Relaxed structures: CdSnTe3

Films of CdSnTe3 with (11-20) faces were cut to different thicknesses. Each has the bulk's composition, and bare surfaces. The in-plane lattice was held at the bulk's, and all atoms relaxed.

CdSnTe3 (R3m), relaxed in PBE:
{"group": "R3m", "cell": {"a": 4.389, "c": 27.761}, "sites": [["Cd", "3a", 0, 0, 0.5974], ["Sn", "3a", 0, 0, 0.4], ["Te", "3a", 0, 0, 0.2121], ["Te", "3a", 0, 0, 0.7927], ["Te", "3a", 0, 0, 0.9977]]}

The (11-20) surface of CdSnTe3 (R3m), 4.4 Å film, relaxed in PBE:
10
Lattice="9.5965 0.0079 0 -2.0136 7.3309 0 0 0 15.2147" pbc="T T F"
Te 8.717 3.119 6.268
Te 4.163 5.881 6.326
Sn 0.055 6.516 6.729
Te 3.33 2.001 6.8
Cd 7.491 0.834 7.536
Cd 6.484 4.5 7.679
Te 2.323 5.667 8.414
Sn 1.062 2.85 8.486
Te 5.17 2.216 8.889
Te 7.71 6.784 8.947

The (11-20) surface of CdSnTe3 (R3m), 6.6 Å film, relaxed in PBE:
15
Lattice="9.5965 0.0079 0 -2.0136 7.3309 0 0 0 17.4293" pbc="T T F"
Te 4.654 5.624 6.288
Te 3.362 1.915 6.532
Cd 7.484 0.812 6.596
Te 8.151 3.436 6.574
Sn 0.499 6.446 6.585
Te 5.085 2.019 8.715
Sn 0.54 2.855 8.715
Cd 6.063 4.845 8.715
Te 2.229 5.399 8.715
Te -1.556 7.126 8.715
Cd 7.484 0.812 10.833
Sn 0.499 6.446 10.845
Te 3.362 1.915 10.897
Te 8.151 3.436 10.855
Te 4.654 5.624 11.142

The (11-20) surface of CdSnTe3 (R3m), 8.9 Å film, relaxed in PBE:
20
Lattice="9.5965 0.0079 0 -2.0136 7.3309 0 0 0 19.644" pbc="T T F"
Te 8.722 3.131 5.694
Te 4.174 5.877 5.705
Sn 0.047 6.529 6.144
Te 3.339 1.981 6.165
Cd 7.479 0.84 6.928
Cd 6.485 4.5 7.072
Te 2.328 5.666 7.797
Sn 1.072 2.835 7.91
Te 5.182 2.205 8.259
Te 7.675 6.802 8.379
Te 8.681 3.137 11.265
Te 4.175 5.87 11.385
Sn 0.066 6.5 11.734
Te 3.335 2.001 11.847
Cd 7.492 0.835 12.572
Cd 6.472 4.505 12.716
Sn 1.054 2.864 13.5
Te 2.333 5.647 13.479
Te 5.181 2.212 13.939
Te 7.715 6.797 13.95
